Relaxed structures: KMgF3

Biaxial strain was applied to KMgF3 in the (110) plane. Positive strain is tensile. The atoms and the rest of the lattice relaxed, so that the only stress is the imposed one.

KMgF3 (Pm-3m), relaxed in RPBE (Quantum ESPRESSO):
{"group": "Pm-3m", "cell": {"a": 4.131}, "sites": [["F", "3c", 0, 0.5, 0.5], ["K", "1a", 0, 0, 0], ["Mg", "1b", 0.5, 0.5, 0.5]]}

KMgF3 (Pm-3m), -1% biaxial strain in the (110) plane, relaxed in PBE (VASP):
{"group": "Cmmm", "cell": {"a": 5.665, "b": 5.757, "c": 4.005}, "sites": [["F", "2b", 0, 0.5, 0], ["F", "4f", 0.25, 0.25, 0.5], ["K", "2a", 0, 0, 0], ["Mg", "2c", 0, 0.5, 0.5]]}

KMgF3 (Pm-3m), -1% biaxial strain in the (110) plane, relaxed in RPBE (Quantum ESPRESSO):
{"group": "Cmmm", "cell": {"a": 5.783, "b": 5.875, "c": 4.089}, "sites": [["F", "2b", 0, 0.5, 0], ["F", "4f", 0.25, 0.25, 0.5], ["K", "2a", 0, 0, 0], ["Mg", "2c", 0, 0.5, 0.5]]}

KMgF3 (Pm-3m), -0.5% biaxial strain in the (110) plane, relaxed in PBE (VASP):
{"group": "Cmmm", "cell": {"a": 5.693, "b": 5.739, "c": 4.026}, "sites": [["F", "2b", 0, 0.5, 0], ["F", "4f", 0.25, 0.25, 0.5], ["K", "2a", 0, 0, 0], ["Mg", "2c", 0, 0.5, 0.5]]}

KMgF3 (Pm-3m), -0.5% biaxial strain in the (110) plane, relaxed in RPBE (Quantum ESPRESSO):
{"group": "Cmmm", "cell": {"a": 5.812, "b": 5.858, "c": 4.11}, "sites": [["F", "2b", 0, 0.5, 0], ["F", "4f", 0.25, 0.25, 0.5], ["K", "2a", 0, 0, 0], ["Mg", "2c", 0, 0.5, 0.5]]}

KMgF3 (Pm-3m), +0.5% biaxial strain in the (110) plane, relaxed in PBE (VASP):
{"group": "Cmmm", "cell": {"a": 5.705, "b": 5.75, "c": 4.066}, "sites": [["F", "2b", 0, 0.5, 0], ["F", "4f", 0.25, 0.25, 0.5], ["K", "2a", 0, 0, 0], ["Mg", "2c", 0, 0.5, 0.5]]}

KMgF3 (Pm-3m), +0.5% biaxial strain in the (110) plane, relaxed in RPBE (Quantum ESPRESSO):
{"group": "Cmmm", "cell": {"a": 5.825, "b": 5.871, "c": 4.151}, "sites": [["F", "2b", 0, 0.5, 0], ["F", "4f", 0.25, 0.25, 0.5], ["K", "2a", 0, 0, 0], ["Mg", "2c", 0, 0.5, 0.5]]}

KMgF3 (Pm-3m), +1% biaxial strain in the (110) plane, relaxed in PBE (VASP):
{"group": "Cmmm", "cell": {"a": 5.688, "b": 5.779, "c": 4.086}, "sites": [["F", "2b", 0, 0.5, 0], ["F", "4f", 0.25, 0.25, 0.5], ["K", "2a", 0, 0, 0], ["Mg", "2c", 0, 0.5, 0.5]]}

KMgF3 (Pm-3m), +1% biaxial strain in the (110) plane, relaxed in RPBE (Quantum ESPRESSO):
{"group": "Cmmm", "cell": {"a": 5.809, "b": 5.9, "c": 4.172}, "sites": [["F", "2b", 0, 0.5, 0], ["F", "4f", 0.25, 0.25, 0.5], ["K", "2a", 0, 0, 0], ["Mg", "2c", 0, 0.5, 0.5]]}

KMgF3 (Pm-3m), +1% biaxial strain in the (110) plane, other dimensions held, relaxed in PBE (VASP):
{"group": "Cmmm", "cell": {"a": 5.722, "b": 5.779, "c": 4.086}, "sites": [["F", "2b", 0, 0.5, 0], ["F", "4f", 0.25, 0.25, 0.5], ["K", "2a", 0, 0, 0], ["Mg", "2c", 0, 0.5, 0.5]]}

KMgF3 (Pm-3m), +1% biaxial strain in the (110) plane, other dimensions held, relaxed in RPBE (Quantum ESPRESSO):
{"group": "Cmmm", "cell": {"a": 5.841, "b": 5.9, "c": 4.172}, "sites": [["F", "2b", 0, 0.5, 0], ["F", "4f", 0.25, 0.25, 0.5], ["K", "2a", 0, 0, 0], ["Mg", "2c", 0, 0.5, 0.5]]}
